Trigonal CaMgOTe from first principles

This crystal was built from SrMgOS (R3m; itself made from MgS by substitution) by replacing Sr by Ca, then replacing S by Te.

How was it computed?
PBEsol: plane-wave DFT (VASP), gave the structure
MACE-MPA-0: machine-learned potential, relaxed for itself

Computing times, on virtual CPUs of a shared server
Method | k-points | One run
PBEsol (VASP) | 9×9×9 | 60 s on 1 CPU
SCAN (VASP) | 9×9×9 | 2.9 min on 1 CPU
MACE-MPA-0 | n/a | under 1 s on 1 CPU
One run is the wall time to compute the 4-atom cell from scratch, at fixed geometry with those k-points, plus any analysis of its bands, orbitals and charges, which differs between methods.

A machine-learned potential finds that this structure, once disturbed, distorts and gains at least 212 meV per atom.

Where are the atoms?
{"space_group": "R3m (No. 160, hexagonal axes)", "abc_angstrom": [3.761, 3.761, 18.958], "angles": [90, 90, 120], "sites": [["O", "3a", 0, 0, 0.7504], ["Mg", "3a", 0, 0, 0.0159], ["Te", "3a", 0, 0, 0.2577], ["Ca", "3a", 0, 0, 0.4761]]}

Ca has 3 O at 2.44 and 3 Te at 3.08 Å; Mg has 3 O at 2.52 and 3 Te at 2.78 Å.

What is known of its stability?
At 0 K, MACE-MPA-0 finds it unstable against strain.

What does the calculation predict?
Property | PBEsol | MACE-MPA-0
Formation energy (eV/atom) | −1.643 | −1.676
Volume per atom (Å³) | 19.35 | 19.54

It has no band gap in PBEsol.